Tetragonal Al2AgCuCl8 from first principles

Al2AgCuCl8 was modelled from Sc2AgCuCl8 (P-4; itself made from CuAlCl4 by substitution) by replacing Sc by Al.

The geometry is from PBEsol (Quantum ESPRESSO, 50 Ry cutoff) under symmetry constraints. Single-point runs followed with the hybrid HSEsol (VASP) and SCAN (VASP). Values from the machine-learned potential SevenNet-l3i5 follow a separate relaxation.

Computing times, on virtual CPUs of a shared server
Method | k-points | One run
PBEsol (Quantum ESPRESSO) | 5×5×3 | 1.8 min on 8 CPUs
SCAN (VASP) | 5×5×3 | not given
HSEsol (VASP) | 3×3×2 | not given
SevenNet-l3i5 | n/a | under 1 s on 1 CPU
One run is the wall time to compute the 12-atom cell from scratch, at fixed geometry with those k-points, plus any analysis of its bands, orbitals and charges, which differs between methods.

{"space_group": "P-4 (No. 81)", "abc_angstrom": [5.583, 5.583, 10.102], "angles": [90, 90, 90], "sites": [["Cl", "4h", 0.2421, 0.7071, 0.1391], ["Cl", "4h", 0.2212, 0.2671, 0.3786], ["Al", "2g", 0, 0.5, 0.2593], ["Cu", "1b", 0, 0, 0.5], ["Ag", "1a", 0, 0, 0]]}

Al has 4 Cl at 2.15 to 2.16 Å; Cu has 4 Cl at 2.29 Å; Ag has 4 Cl at 2.54 Å.

Property | Method and value
Band gap (eV) | PBEsol gives 2.42, HSEsol gives 4.26, SCAN gives 2.82
Formation energy (eV/atom) | PBEsol gives −1.208, SevenNet-l3i5 gives −1.236
Volume per atom (Å³) | PBEsol gives 26.24, SevenNet-l3i5 gives 28.56
Bulk modulus (GPa) | SevenNet-l3i5 gives 8

In PBEsol the gap is indirect; the valence edge is mainly Cu d.

At 0 K, SevenNet-l3i5 finds no imaginary vibration in a supercell of 48 atoms.